Relaxed structures: C9H5N

Biaxial strain was applied to C9H5N in the (001) plane. Positive strain is tensile. The atoms and the rest of the lattice relaxed, so that the only stress is the imposed one.

C9H5N (P-1), -0.75% biaxial strain in the (001) plane, relaxed in r2SCAN+D3(BJ):
{"group": "P-1", "cell": {"a": 3.733, "b": 8.711, "c": 10.205, "alpha": 103.44, "beta": 93.08, "gamma": 92.57}, "sites": [["C", "2i", 0.0325, 0.7627, 0.7516], ["C", "2i", 0.0723, 0.2346, 0.1374], ["C", "2i", 0.1433, 0.7566, 0.6269], ["C", "2i", 0.2414, 0.7499, 0.514], ["C", "2i", 0.3365, 0.8747, 0.3262], ["C", "2i", 0.3525, 0.7432, 0.3831], ["C", "2i", 0.4199, 0.3967, 0.8234], ["C", "2i", 0.4451, 0.8608, 0.1966], ["C", "2i", 0.4796, 0.6043, 0.3053], ["H", "2i", 0.1815, 0.2408, 0.0425], ["H", "2i", 0.2385, 0.9843, 0.3817], ["H", "2i", 0.3228, 0.5033, 0.8855], ["H", "2i", 0.435, 0.961, 0.1505], ["H", "2i", 0.4969, 0.4999, 0.3449], ["N", "2i", 0.435, 0.2715, 0.878]]}

C9H5N (P-1), -0.75% biaxial strain in the (001) plane, relaxed in r2SCAN+rVV10:
{"group": "P-1", "cell": {"a": 3.705, "b": 8.705, "c": 10.199, "alpha": 103.61, "beta": 93.34, "gamma": 92.64}, "sites": [["C", "2i", 0.0332, 0.763, 0.7521], ["C", "2i", 0.0714, 0.2341, 0.1368], ["C", "2i", 0.1437, 0.7566, 0.6272], ["C", "2i", 0.2417, 0.7498, 0.5142], ["C", "2i", 0.3362, 0.8748, 0.3263], ["C", "2i", 0.3526, 0.7432, 0.3832], ["C", "2i", 0.4202, 0.3974, 0.8237], ["C", "2i", 0.4446, 0.8605, 0.1965], ["C", "2i", 0.4795, 0.604, 0.3052], ["H", "2i", 0.1809, 0.2405, 0.0418], ["H", "2i", 0.238, 0.9847, 0.3821], ["H", "2i", 0.3231, 0.5043, 0.8861], ["H", "2i", 0.4343, 0.9609, 0.1505], ["H", "2i", 0.4972, 0.4995, 0.3447], ["N", "2i", 0.4358, 0.2721, 0.8783]]}

C9H5N (P-1), +0.75% biaxial strain in the (001) plane, relaxed in r2SCAN+D3(BJ):
{"group": "P-1", "cell": {"a": 3.79, "b": 8.842, "c": 10.146, "alpha": 104.34, "beta": 93.61, "gamma": 92.57}, "sites": [["C", "2i", 0.0299, 0.763, 0.7542], ["C", "2i", 0.0759, 0.235, 0.135], ["C", "2i", 0.1417, 0.7576, 0.6294], ["C", "2i", 0.2403, 0.7513, 0.5164], ["C", "2i", 0.3368, 0.8732, 0.3287], ["C", "2i", 0.3522, 0.7439, 0.3851], ["C", "2i", 0.4191, 0.3953, 0.8225], ["C", "2i", 0.4471, 0.8588, 0.1987], ["C", "2i", 0.4787, 0.6063, 0.3065], ["H", "2i", 0.1846, 0.2415, 0.0403], ["H", "2i", 0.239, 0.9817, 0.3847], ["H", "2i", 0.3219, 0.5009, 0.8851], ["H", "2i", 0.4379, 0.9574, 0.153], ["H", "2i", 0.495, 0.5035, 0.3456], ["N", "2i", 0.4336, 0.2722, 0.8765]]}

C9H5N (P-1), +1.5% biaxial strain in the (001) plane, relaxed in r2SCAN+D3(BJ):
{"group": "P-1", "cell": {"a": 3.818, "b": 8.908, "c": 10.127, "alpha": 104.81, "beta": 93.88, "gamma": 92.57}, "sites": [["C", "2i", 0.0287, 0.7631, 0.7549], ["C", "2i", 0.0773, 0.2353, 0.1345], ["C", "2i", 0.1409, 0.7581, 0.6303], ["C", "2i", 0.2396, 0.7521, 0.5175], ["C", "2i", 0.3368, 0.8725, 0.3301], ["C", "2i", 0.3519, 0.7442, 0.3862], ["C", "2i", 0.4188, 0.3945, 0.8218], ["C", "2i", 0.4476, 0.8579, 0.2001], ["C", "2i", 0.4784, 0.6074, 0.3071], ["H", "2i", 0.1857, 0.2421, 0.0399], ["H", "2i", 0.2389, 0.9805, 0.3862], ["H", "2i", 0.3214, 0.4996, 0.8845], ["H", "2i", 0.4388, 0.9556, 0.1545], ["H", "2i", 0.4944, 0.5054, 0.346], ["N", "2i", 0.433, 0.2724, 0.8755]]}

C9H5N (P-1), +1.5% biaxial strain in the (001) plane, relaxed in r2SCAN+rVV10:
{"group": "P-1", "cell": {"a": 3.789, "b": 8.903, "c": 10.13, "alpha": 105.09, "beta": 94.07, "gamma": 92.63}, "sites": [["C", "2i", 0.0295, 0.7635, 0.7555], ["C", "2i", 0.0763, 0.2348, 0.1338], ["C", "2i", 0.1411, 0.7583, 0.6309], ["C", "2i", 0.2398, 0.7521, 0.5179], ["C", "2i", 0.3366, 0.8726, 0.3307], ["C", "2i", 0.3515, 0.7443, 0.3866], ["C", "2i", 0.4194, 0.3953, 0.8217], ["C", "2i", 0.4465, 0.8575, 0.2006], ["C", "2i", 0.4788, 0.6072, 0.3074], ["H", "2i", 0.1851, 0.2419, 0.0393], ["H", "2i", 0.2383, 0.9809, 0.3873], ["H", "2i", 0.3219, 0.5007, 0.885], ["H", "2i", 0.4373, 0.9554, 0.1552], ["H", "2i", 0.4954, 0.505, 0.346], ["N", "2i", 0.4333, 0.2732, 0.8753]]}

C9H5N (P-1), +1.5% biaxial strain in the (001) plane, other dimensions held, relaxed in r2SCAN+D3(BJ):
{"group": "P-1", "cell": {"a": 3.818, "b": 8.908, "c": 10.185, "alpha": 104.05, "beta": 93.47, "gamma": 92.57}, "sites": [["C", "2i", 0.0269, 0.762, 0.7532], ["C", "2i", 0.0778, 0.2364, 0.1363], ["C", "2i", 0.1384, 0.757, 0.629], ["C", "2i", 0.2373, 0.7511, 0.5166], ["C", "2i", 0.3396, 0.8732, 0.33], ["C", "2i", 0.3497, 0.7442, 0.3861], ["C", "2i", 0.4232, 0.3937, 0.8205], ["C", "2i", 0.4509, 0.8593, 0.201], ["C", "2i", 0.4732, 0.6076, 0.3077], ["H", "2i", 0.1846, 0.2424, 0.0416], ["H", "2i", 0.2446, 0.9811, 0.3859], ["H", "2i", 0.3282, 0.4985, 0.8829], ["H", "2i", 0.4455, 0.9577, 0.1557], ["H", "2i", 0.486, 0.505, 0.3462], ["N", "2i", 0.4323, 0.2709, 0.8742]]}

C9H5N (P-1), +1.5% biaxial strain in the (001) plane, other dimensions held, relaxed in r2SCAN+rVV10:
{"group": "P-1", "cell": {"a": 3.789, "b": 8.902, "c": 10.184, "alpha": 104.21, "beta": 93.68, "gamma": 92.64}, "sites": [["C", "2i", 0.0282, 0.7623, 0.7536], ["C", "2i", 0.0768, 0.236, 0.1359], ["C", "2i", 0.1396, 0.7572, 0.6293], ["C", "2i", 0.2382, 0.7513, 0.5168], ["C", "2i", 0.3388, 0.8732, 0.33], ["C", "2i", 0.3502, 0.7443, 0.3861], ["C", "2i", 0.423, 0.3942, 0.8208], ["C", "2i", 0.4493, 0.8589, 0.2007], ["C", "2i", 0.4743, 0.6074, 0.3076], ["H", "2i", 0.1843, 0.2422, 0.0412], ["H", "2i", 0.2431, 0.9813, 0.386], ["H", "2i", 0.3277, 0.4994, 0.8834], ["H", "2i", 0.443, 0.9574, 0.1554], ["H", "2i", 0.4881, 0.5047, 0.3462], ["N", "2i", 0.4335, 0.2715, 0.8746]]}
